Relaxed structures: Ta2NbSbO10

A uniaxial stress strained Ta2NbSbO10 along [100]. Positive strain is tensile. Indices refer to the conventional cell of the ordered crystal (Pm). The atoms and the rest of the lattice relaxed, so that the only stress is the imposed one.

Ta2NbSbO10 (Pm), -1% uniaxial strain along [100], relaxed in PBE (VASP):
{"group": "Pm", "cell": {"a": 3.854, "b": 3.88, "c": 13.15, "beta": 90.12}, "sites": [["Nb", "1a", 0.0338, 0, 0.1421], ["O", "1a", 0.4975, 0, 0.8557], ["O", "1a", 0.5059, 0, 0.1474], ["O", "1a", 0.9964, 0, 0.6853], ["O", "1a", 0.997, 0, 0.3123], ["O", "1a", 0.9996, 0, 0.9997], ["O", "1b", 0.0008, 0.5, 0.1883], ["O", "1b", 0.494, 0.5, 0.3561], ["O", "1b", 0.4962, 0.5, 0.6534], ["O", "1b", 0.9952, 0.5, 0.5004], ["O", "1b", 0.9973, 0.5, 0.8152], ["Sb", "1b", 0.9931, 0.5, 0.351], ["Ta", "1a", 0.9971, 0, 0.8504], ["Ta", "1b", 0.9962, 0.5, 0.6426]]}

Ta2NbSbO10 (Pm), +1% uniaxial strain along [100], relaxed in PBE (VASP):
{"group": "Pm", "cell": {"a": 3.932, "b": 3.874, "c": 13.107, "beta": 90.03}, "sites": [["Nb", "1a", 0.9505, 0, 0.143], ["O", "1a", 0.006, 0, 0.686], ["O", "1a", 0.0062, 0, 0.3122], ["O", "1a", 0.4936, 0, 0.1453], ["O", "1a", 0.494, 0, 0.854], ["O", "1a", 0.9982, 0, 0.9999], ["O", "1b", 0.001, 0.5, 0.8155], ["O", "1b", 0.0102, 0.5, 0.5012], ["O", "1b", 0.5112, 0.5, 0.355], ["O", "1b", 0.5132, 0.5, 0.6515], ["O", "1b", 0.9979, 0.5, 0.1886], ["Sb", "1b", 0.0129, 0.5, 0.3522], ["Ta", "1a", 0.9675, 0, 0.8514], ["Ta", "1b", 0.0376, 0.5, 0.6442]]}

Ta2NbSbO10 (Pm), +2% uniaxial strain along [100], relaxed in PBE (VASP):
{"group": "Pm", "cell": {"a": 3.971, "b": 3.871, "c": 13.083, "beta": 90.06}, "sites": [["Nb", "1a", 0.9442, 0, 0.1431], ["O", "1a", 0.0069, 0, 0.3121], ["O", "1a", 0.0072, 0, 0.6862], ["O", "1a", 0.4926, 0, 0.8536], ["O", "1a", 0.4939, 0, 0.1446], ["O", "1a", 0.9973, 0, 0.9998], ["O", "1b", 0.0001, 0.5, 0.8155], ["O", "1b", 0.0113, 0.5, 0.5016], ["O", "1b", 0.5128, 0.5, 0.355], ["O", "1b", 0.5151, 0.5, 0.6512], ["O", "1b", 0.997, 0.5, 0.1886], ["Sb", "1b", 0.0152, 0.5, 0.3525], ["Ta", "1a", 0.9573, 0, 0.8514], ["Ta", "1b", 0.0491, 0.5, 0.6448]]}

Ta2NbSbO10 (Pm), +2% uniaxial strain along [100], other dimensions held, relaxed in PBE (VASP):
{"group": "Pm", "cell": {"a": 3.971, "b": 3.877, "c": 13.132, "beta": 90.04}, "sites": [["Nb", "1a", 0.9459, 0, 0.8571], ["O", "1a", 0.0067, 0, 0.3136], ["O", "1a", 0.0067, 0, 0.6881], ["O", "1a", 0.4936, 0, 0.1462], ["O", "1a", 0.4953, 0, 0.8554], ["O", "1a", 0.9975, 0, 0.0002], ["O", "1b", 0.0001, 0.5, 0.1846], ["O", "1b", 0.0108, 0.5, 0.4983], ["O", "1b", 0.5123, 0.5, 0.6447], ["O", "1b", 0.5135, 0.5, 0.349], ["O", "1b", 0.9975, 0.5, 0.8114], ["Sb", "1b", 0.0145, 0.5, 0.6474], ["Ta", "1a", 0.9588, 0, 0.1485], ["Ta", "1b", 0.0469, 0.5, 0.3555]]}
